Relaxed structures: TiSn3S7Se

A uniaxial stress strained TiSn3S7Se along [11-20]. Positive strain is tensile. Indices refer to the conventional cell of the ordered crystal (P3m1). The atoms and the rest of the lattice relaxed, so that the only stress is the imposed one.

TiSn3S7Se (P3m1), -1.5% uniaxial strain along [11-20], relaxed in rev-vdW-DF2 (VASP):
{"group": "Cm", "cell": {"a": 6.335, "b": 3.589, "c": 23.695, "beta": 90.08}, "sites": [["S", "2a", 0.1625, 0.5, 0.3763], ["S", "2a", 0.1663, 0.5, 0.8769], ["S", "2a", 0.3285, 0, 0.5033], ["S", "2a", 0.3338, 0, 0.2518], ["S", "2a", 0.334, 0, 0.989], ["S", "2a", 0.3348, 0, 0.7551], ["S", "2a", 0.4996, 0.5, 0.6281], ["Se", "2a", 0.4974, 0.5, 0.1175], ["Sn", "2a", 0.166, 0.5, 0.1879], ["Sn", "2a", 0.1672, 0.5, 0.6915], ["Sn", "2a", 0.4954, 0.5, 0.4397], ["Ti", "2a", 0.0146, 0, 0.9329]]}

TiSn3S7Se (P3m1), -3% uniaxial strain along [11-20], relaxed in rev-vdW-DF2 (VASP):
{"group": "Cm", "cell": {"a": 6.351, "b": 3.534, "c": 23.778, "beta": 90.01}, "sites": [["S", "2a", 0.0027, 0, 0.372], ["S", "2a", 0.1615, 0.5, 0.1233], ["S", "2a", 0.1633, 0.5, 0.6238], ["S", "2a", 0.3264, 0, 0.0108], ["S", "2a", 0.3268, 0, 0.4965], ["S", "2a", 0.339, 0, 0.2448], ["S", "2a", 0.3395, 0, 0.7481], ["Se", "2a", 0, 0, 0.8829], ["Sn", "2a", 0.1709, 0.5, 0.3084], ["Sn", "2a", 0.171, 0.5, 0.812], ["Sn", "2a", 0.4951, 0.5, 0.5602], ["Ti", "2a", 0.0037, 0, 0.0672]]}

TiSn3S7Se (P3m1), -4.5% uniaxial strain along [11-20], relaxed in rev-vdW-DF2 (VASP):
{"group": "Cm", "cell": {"a": 6.371, "b": 3.479, "c": 23.86, "beta": 90.06}, "sites": [["S", "2a", 0.0044, 0, 0.3721], ["S", "2a", 0.1594, 0.5, 0.1236], ["S", "2a", 0.1616, 0.5, 0.6239], ["S", "2a", 0.3227, 0, 0.4964], ["S", "2a", 0.3227, 0, 0.0106], ["S", "2a", 0.3426, 0, 0.2447], ["S", "2a", 0.3444, 0, 0.748], ["Se", "2a", 0.0014, 0, 0.8831], ["Sn", "2a", 0.1735, 0.5, 0.3084], ["Sn", "2a", 0.1748, 0.5, 0.812], ["Sn", "2a", 0.4922, 0.5, 0.5601], ["Ti", "2a", 0.0004, 0, 0.0672]]}

TiSn3S7Se (P3m1), -4.5% uniaxial strain along [11-20], other dimensions held, relaxed in rev-vdW-DF2 (VASP):
{"group": "Cm", "cell": {"a": 6.31, "b": 3.479, "c": 23.584, "beta": 90.0}, "sites": [["S", "2a", 0.0031, 0, 0.3731], ["S", "2a", 0.1605, 0.5, 0.1244], ["S", "2a", 0.1625, 0.5, 0.6248], ["S", "2a", 0.3241, 0, 0.0097], ["S", "2a", 0.3243, 0, 0.4955], ["S", "2a", 0.3414, 0, 0.2439], ["S", "2a", 0.3437, 0, 0.7469], ["Se", "2a", 0.0013, 0, 0.8839], ["Sn", "2a", 0.1723, 0.5, 0.3086], ["Sn", "2a", 0.1742, 0.5, 0.8118], ["Sn", "2a", 0.4934, 0.5, 0.5602], ["Ti", "2a", 0.4993, 0.5, 0.0673]]}
